Crystal record: Sr2GaAl7 (P-4m2)

The starting structure is a calculated one from the Alexandria database (agm003510920).

How was it computed?
PBEsol: plane-wave DFT (our DFT code), gave the structure
SevenNet-0: machine-learned potential, relaxed for itself
r2SCAN: meta-GGA DFT (our DFT code), relaxed for itself
mBEEF: meta-GGA DFT (VASP), relaxed for itself

Computing times, on virtual CPUs of a shared AMD EPYC server
Method | k-points | One run
PBEsol (our DFT code) | 7×7×3 | 17 s on 1 CPU
r2SCAN (our DFT code) | 7×7×3 | 27 s on 1 CPU
mBEEF (VASP) | 7×7×3 | not given
HSE06 (our DFT code) | 7×7×3 | 60 s on 4 CPUs
HSE12 (our DFT code) | 7×7×3 | 58 s on 4 CPUs
SevenNet-0 | n/a | under 1 s on 1 CPU
One run is the wall time to compute the 10-atom cell from scratch, at fixed geometry with those k-points, plus any analysis of its bands, orbitals and charges, which differs between methods.

PBEsol: This metal's shear constants change too much with the k-mesh or smearing to give. mBEEF is a meta-GGA that was fitted to molecules, solids and adsorption together. The density of states is a broadened average over interpolated bands, and can be 20% or more from the value at the Fermi level itself.

What does the calculation predict?
Formation energy (eV/atom): PBEsol gives −0.246, SevenNet-0 gives −0.262, r2SCAN gives −0.290, mBEEF gives −0.311
Volume per atom (Å³): PBEsol gives 21.64, SevenNet-0 gives 22.37, r2SCAN gives 22.09, mBEEF gives 22.06
Bulk modulus (GPa): SevenNet-0 gives 49
Density of states at E_F (states/eV per atom): PBEsol gives 0.24, r2SCAN gives 0.19, mBEEF gives 0.19

It has no band gap in PBEsol, and the states at the Fermi level are mainly Al p. It has none in HSE06 or HSE12 either.

What is known of its stability?
At 0 K, SevenNet-0 finds no imaginary vibration in a supercell of 40 atoms.

Where are the atoms?
The crystal is tetragonal (P-4m2). Its primitive cell in fractional coordinates:
a, b, c = 4.419, 4.419, 11.083 Å; α, β, γ = 90°, 90°, 90°
Al 0.5 0.5 0
Al 0.5 0.5 0.5
Al 0 0 0.5
Al 0 0.5 0.6351
Al 0.5 0 0.3649
Al 0 0.5 0.8689
Al 0.5 0 0.1311
Ga 0 0 0
Sr 0 0.5 0.2472
Sr 0.5 0 0.7528